Orthorhombic BaCa2Zn11 from first principles

This crystal was built from Ca3Zn11 (Immm) by replacing 33.3% of the Ca by Ba in an ordered pattern.

The geometry is from PBEsol (420 eV cutoff) under symmetry constraints. Values from the hybrid HSE06 and the machine-learned potential SevenNet-0 follow a separate relaxation.

Computing times, on virtual CPUs of a shared AMD EPYC server
Method | k-points | One run
PBEsol | 8×8×8 | 2.5 min on 1 CPU
r2SCAN | 8×8×8 | 75 s on 2 CPUs
HSE06 | 8×8×8 | 2.2 min on 16 CPUs
SevenNet-0 | n/a | under 1 s on 1 CPU
One run is the wall time to compute the 14-atom cell from scratch, at fixed geometry with those k-points, plus any analysis of its bands, orbitals and charges, which differs between methods.

HSE06 tends to make a metal's bands too wide and its moments too large, so a GGA is often nearer to measurement. The density of states is a broadened average over interpolated bands, and can be 20% or more from the value at the Fermi level itself.

Formation energy (eV/atom): PBEsol gives −0.219, HSE06 gives −0.207, SevenNet-0 gives −0.248
Volume per atom (Å³): PBEsol gives 18.40, HSE06 gives 19.84, SevenNet-0 gives 19.92
Bulk modulus (GPa): PBEsol gives 60, SevenNet-0 gives 46
Density of states within 0.4 eV of E_F (states/eV per atom): PBEsol gives 0.36, HSE06 gives 0.30
Shear modulus (GPa): PBEsol gives 29, SevenNet-0 gives 8
Debye temperature from elasticity (K): PBEsol gives 274, SevenNet-0 gives 151

It has no band gap in PBEsol. It has none in HSE06 either.

At 0 K, PBEsol finds no imaginary vibration at the zone centre. Its PBEsol energy of mixing from Ca3Zn11 and Ba3Zn11 in the Immm structure is −13 meV/atom.

The crystal is orthorhombic (Immm). Its primitive cell in extended XYZ format, in Å:
14
Lattice="4.4276 0 0 -2.2138 4.386 6.6307 2.2138 -4.386 6.6307" pbc="T T T"
Ba 0 0 0
Ca 0 0 3.927
Ca 0 0 9.335
Zn 2.214 0 6.631
Zn 0 1.538 6.631
Zn 4.428 -1.538 6.631
Zn 2.214 -1.783 8.445
Zn 2.214 1.783 4.817
Zn 2.214 1.783 8.445
Zn 2.214 -1.783 4.817
Zn 2.214 -1.323 11.034
Zn 2.214 1.323 2.228
Zn 2.214 1.323 11.034
Zn 2.214 -1.323 2.228